Relaxed structures: MgSiO3

Films of MgSiO3 with (001) faces were cut to different thicknesses. Each has the bulk's composition, and bare surfaces. Indices refer to the conventional cell of the ordered crystal (C2/m). The in-plane lattice was held at the bulk's, and all atoms relaxed.

The (001) surface of MgSiO3 (C2/m), 5.6 Å film, relaxed in PBE (VASP):
10
Lattice="6.546 -0.0042 0 -0.6491 2.8462 0 0 0 17.5941" pbc="T T F"
O 4.004 2.41 6.631
O 0.072 1.514 6.878
Si 5.423 2.734 7.275
Mg 2.334 2.029 7.478
O 2.411 0.55 8.675
O 5.388 2.726 8.919
Mg 5.466 1.247 10.116
Si 2.376 0.542 10.319
O 1.181 1.767 10.716
O 3.795 0.866 10.963

The (001) surface of MgSiO3 (C2/m), 16.7 Å film, relaxed in PBE (VASP):
30
Lattice="6.546 -0.0042 0 -0.6491 2.8462 0 0 0 28.6996" pbc="T T F"
O 4.141 2.441 6.592
O 0.143 1.53 7.096
Mg 2.432 2.052 7.31
Si 5.452 2.741 7.45
O 2.633 0.6 8.513
O 5.245 2.693 9.079
Si 2.247 0.512 10.066
O 1.111 1.751 10.315
Mg 5.504 1.255 10.447
O 3.463 0.79 11.12
O 5.324 2.711 12.008
Mg 3.338 2.258 12.621
O 1.065 1.74 12.977
Si 0.536 0.122 13.197
O 3.727 0.85 13.966
O 0.078 0.018 14.734
Si 3.269 0.745 15.503
O 2.092 1.974 15.722
Mg -0.182 1.456 16.079
O 4.378 0.999 16.691
O 0.342 0.078 17.58
Mg 4.198 2.455 18.253
O 2.045 1.963 18.384
Si 1.558 0.355 18.634
O 4.457 1.017 19.621
O 1.172 0.267 20.187
Si 4.25 0.969 21.249
Mg 0.724 1.662 21.39
O 3.013 2.184 21.604
O 5.561 1.268 22.108

The (001) surface of MgSiO3 (C2/m), 22.2 Å film, relaxed in PBE (VASP):
40
Lattice="6.546 -0.0042 0 -0.6491 2.8462 0 0 0 34.2523" pbc="T T F"
O 4.142 2.442 6.594
O 0.144 1.53 7.099
Mg 2.432 2.052 7.309
Si 5.453 2.741 7.454
O 2.632 0.6 8.511
O 5.245 2.693 9.083
Si 2.246 0.512 10.064
O 1.111 1.751 10.314
Mg 5.504 1.255 10.451
O 3.463 0.79 11.116
O 5.321 2.711 12.016
Mg 3.332 2.257 12.616
O 1.065 1.74 12.975
Si 0.538 0.123 13.201
O 3.707 0.845 13.96
O 0.095 0.022 14.743
Si 3.267 0.745 15.501
O 2.097 1.975 15.75
Mg -0.125 1.469 16.095
O 4.397 1.003 16.663
O 0.36 0.082 17.59
Mg 4.233 2.462 18.158
O 2.01 1.956 18.503
Si 1.49 0.34 18.751
O 4.661 1.063 19.51
O 1.05 0.239 20.292
Si 4.218 0.962 21.051
O 3.042 2.191 21.277
Mg 0.775 1.674 21.636
O 5.332 1.216 22.236
O 1.293 0.295 23.136
Mg 5.149 2.671 23.801
O 2.996 2.18 23.938
Si 2.51 0.572 24.189
O 5.408 1.233 25.17
O 2.124 0.485 25.741
Si 5.2 1.186 26.799
Mg 1.675 1.879 26.944
O 3.964 2.401 27.153
O -0.035 1.489 27.658
